Nb3VFe4Sb4 (P-43m)

This crystal was modelled from NbFeSb (F-43m) by replacing 25% of the Nb by V in an ordered pattern.

We optimised the atoms and lattice with plane-wave PBEsol in VASP, keeping the symmetry. For comparison we relaxed it with the machine-learned potential PET-OMAD-S.

Computing times, on virtual CPUs of a shared Intel Xeon server
Method | k-points | One run
PBEsol (VASP) | 4×4×4 | 1.8 min on 1 CPU
PET-OMAD-S | n/a | under 1 s on 1 CPU
One run is the wall time to compute the 12-atom cell from scratch, at fixed geometry with those k-points, plus any analysis of its bands, orbitals and charges, which differs between methods.

The properties listed below are for a state with no moment on Fe. The thermal expansion is from quasi-harmonic theory to first order, for the perfect crystal. Against 85 measured crystals, PBEsol's mean coefficient was typically 8% off in insulators and 12% in metals, mostly too low, and one time in ten a quarter off or more. The phonons were computed in supercells, with k-meshes of their own. The learned potential's expansion is only a rough guide: typically 10% off PBEsol's, and at times a third or more.

Property | Method and value
Band gap (eV) | PBEsol gives 0.31
Formation energy (eV/atom) | PBEsol gives −0.371
Volume per atom (Å³) | PBEsol gives 16.70, PET-OMAD-S gives 16.71
Mean linear thermal expansion coefficient at 300 K (10⁻⁶/K) | PBEsol gives 6.82, PET-OMAD-S gives 8.39

In PBEsol the gap is indirect; the valence edge is mainly Fe d; the conduction edge is mainly V d and Nb d.

At 0 K, PBEsol finds no imaginary vibration at the zone centre. Its PBEsol energy of mixing from NbFeSb and VFeSb in the F-43m structure is +10 meV/atom.

{"space_group": "P-43m (No. 215)", "abc_angstrom": [5.852, 5.852, 5.852], "angles": [90, 90, 90], "sites": [["Fe", "4e", 0.2474, 0.2474, 0.2474], ["V", "1a", 0, 0, 0], ["Nb", "3c", 0, 0.5, 0.5], ["Sb", "1b", 0.5, 0.5, 0.5], ["Sb", "3d", 0, 0, 0.5]]}